Relaxed structures: Al7P2As2Sb3

In Al7P2As2Sb3, one As atom in 6 (site 1 of 2) was replaced by Si, Ge or Se. All runs used one cell of 42 atoms, in which the atoms and the lattice relaxed.

Al7P2As2Sb3 (Cm), relaxed in PBEsol (VASP):
{"group": "Cm", "cell": {"a": 7.131, "b": 4.117, "c": 23.756, "beta": 95.75}, "sites": [["Al", "2a", 0.0019, 0, 0.0058], ["Al", "2a", 0.0646, 0.5, 0.6938], ["Al", "2a", 0.1426, 0, 0.4277], ["Al", "2a", 0.2206, 0.5, 0.1616], ["Al", "2a", 0.2833, 0, 0.85], ["Al", "2a", 0.3549, 0.5, 0.5647], ["Al", "2a", 0.4328, 0, 0.2984], ["As", "2a", 0.1773, 0, 0.5319], ["As", "2a", 0.2552, 0.5, 0.2657], ["P", "2a", 0.3884, 0.5, 0.6652], ["P", "2a", 0.4663, 0, 0.3989], ["Sb", "2a", 0.0394, 0, 0.1178], ["Sb", "2a", 0.1021, 0.5, 0.8063], ["Sb", "2a", 0.3206, 0, 0.9621]]}

Si substituting for As (site 1 of 2) in Al7P2As2Sb3 (Cm), 1 in 6, relaxed in PBEsol (VASP):
42
Lattice="-0.0009 -7.1082 0.0007 -6.1554 -3.5549 -0.0007 2.0474 -1.1821 -23.7666" pbc="T T T"
Al -2.058 -8.294 -23.61
Al -4.112 -4.735 -23.619
Al -0.003 -4.734 -23.61
Sb -2.054 -8.293 -20.965
Sb -4.106 -4.738 -20.975
Sb -0.001 -4.738 -20.965
Al -4.106 -7.103 -19.876
Al -0.001 -7.108 -19.876
Al -2.058 -3.555 -19.876
As -4.106 -7.102 -17.44
As 0.001 -7.109 -17.439
As -2.059 -3.556 -17.44
Al -4.107 -9.47 -16.635
Al -2.049 -5.926 -16.634
Al -0.009 -2.371 -16.635
P -4.107 -9.469 -14.284
P -2.049 -5.926 -14.283
P -0.009 -2.371 -14.284
Al -2.056 -8.292 -13.577
Al -0.003 -4.737 -13.577
Al -4.108 -4.737 -13.546
As -2.055 -8.292 -11.112
Si -4.105 -4.738 -11.126
As -0.002 -4.738 -11.112
Al -4.107 -7.069 -10.383
Al 0.029 -7.126 -10.384
Al -2.088 -3.572 -10.383
P -4.106 -7.121 -7.972
P -0.014 -7.101 -7.972
P -2.042 -3.547 -7.972
Al -4.106 -9.485 -7.337
Al -2.061 -5.919 -7.338
Al 0.005 -2.364 -7.337
Sb -4.106 -9.484 -4.639
Sb -2.058 -5.921 -4.64
Sb 0.004 -2.365 -4.639
Al -2.056 -8.292 -3.572
Al -4.105 -4.739 -3.555
Al -0.003 -4.737 -3.572
Sb -2.054 -8.294 -0.915
Sb -4.102 -4.74 -0.902
Sb 0 -4.737 -0.915

Ge substituting for As (site 1 of 2) in Al7P2As2Sb3 (Cm), 1 in 6, relaxed in PBEsol (VASP):
42
Lattice="-0.001 -7.1116 0.001 -6.1583 -3.5566 -0.001 2.0469 -1.1818 -23.7727" pbc="T T T"
Al -2.061 -8.297 -23.617
Al -4.116 -4.735 -23.626
Al -0.004 -4.735 -23.617
Sb -2.056 -8.297 -20.971
Sb -4.11 -4.739 -20.983
Sb -0.002 -4.739 -20.971
Al -4.109 -7.105 -19.885
Al -0.002 -7.111 -19.884
Al -2.06 -3.557 -19.885
As -4.109 -7.103 -17.448
As 0.001 -7.113 -17.447
As -2.062 -3.558 -17.448
Al -4.11 -9.472 -16.645
Al -2.05 -5.928 -16.644
Al -0.011 -2.372 -16.645
P -4.11 -9.472 -14.293
P -2.05 -5.928 -14.292
P -0.012 -2.373 -14.293
Al -2.058 -8.295 -13.584
Al -4.111 -4.739 -13.565
Al -0.005 -4.738 -13.584
As -2.055 -8.296 -11.117
Ge -4.106 -4.741 -11.127
As -0.002 -4.74 -11.117
Al -4.108 -7.087 -10.378
Al 0.018 -7.122 -10.379
Al -2.076 -3.567 -10.378
P -4.108 -7.127 -7.968
P -0.015 -7.103 -7.969
P -2.041 -3.547 -7.968
Al -4.108 -9.49 -7.333
Al -2.062 -5.921 -7.334
Al 0.005 -2.365 -7.333
Sb -4.108 -9.49 -4.636
Sb -2.06 -5.923 -4.637
Sb 0.005 -2.365 -4.636
Al -2.057 -8.296 -3.572
Al -4.107 -4.741 -3.552
Al -0.003 -4.739 -3.572
Sb -2.056 -8.298 -0.914
Sb -4.104 -4.743 -0.899
Sb -0.001 -4.739 -0.914

Se substituting for As (site 1 of 2) in Al7P2As2Sb3 (Cm), 1 in 6, spin-polarized, relaxed in PBEsol (VASP):
42
Lattice="0.0052 -7.1554 0.0013 -6.1994 -3.5732 -0.0013 2.0612 -1.19 -23.4922" pbc="T T T"
Al -2.067 -8.341 -23.359
Al -4.135 -4.765 -23.355
Al -0.004 -4.768 -23.359
Sb -2.067 -8.342 -20.709
Sb -4.137 -4.764 -20.703
Sb -0.003 -4.767 -20.709
Al -4.135 -7.152 -19.682
Al -0.002 -7.151 -19.681
Al -2.068 -3.572 -19.682
As -4.135 -7.155 -17.221
As -0.004 -7.15 -17.22
As -2.065 -3.57 -17.221
Al -4.131 -9.544 -16.471
Al -2.074 -5.955 -16.471
Al 0.005 -2.379 -16.471
P -4.133 -9.537 -14.089
P -2.071 -5.957 -14.088
P -0.001 -2.381 -14.089
Al -2.064 -8.345 -13.485
Al -4.136 -4.764 -13.538
Al 0.001 -4.768 -13.485
As -2.067 -8.347 -11.023
Se -4.136 -4.765 -10.995
As 0.001 -4.765 -11.023
Al -4.129 -7.232 -10.205
Al -0.072 -7.111 -10.206
Al -1.996 -3.537 -10.205
P 0.013 -7.16 -7.861
P -4.134 -7.136 -7.86
P -2.081 -3.58 -7.86
Al -4.13 -9.529 -7.22
Al -2.059 -5.963 -7.222
Al -0.007 -2.387 -7.22
Sb -4.129 -9.533 -4.563
Sb -2.062 -5.962 -4.564
Sb -0.003 -2.386 -4.563
Al -2.061 -8.345 -3.535
Al -4.132 -4.767 -3.547
Al 0.003 -4.771 -3.535
Sb -2.06 -8.346 -0.885
Sb -4.132 -4.767 -0.894
Sb 0.004 -4.772 -0.885
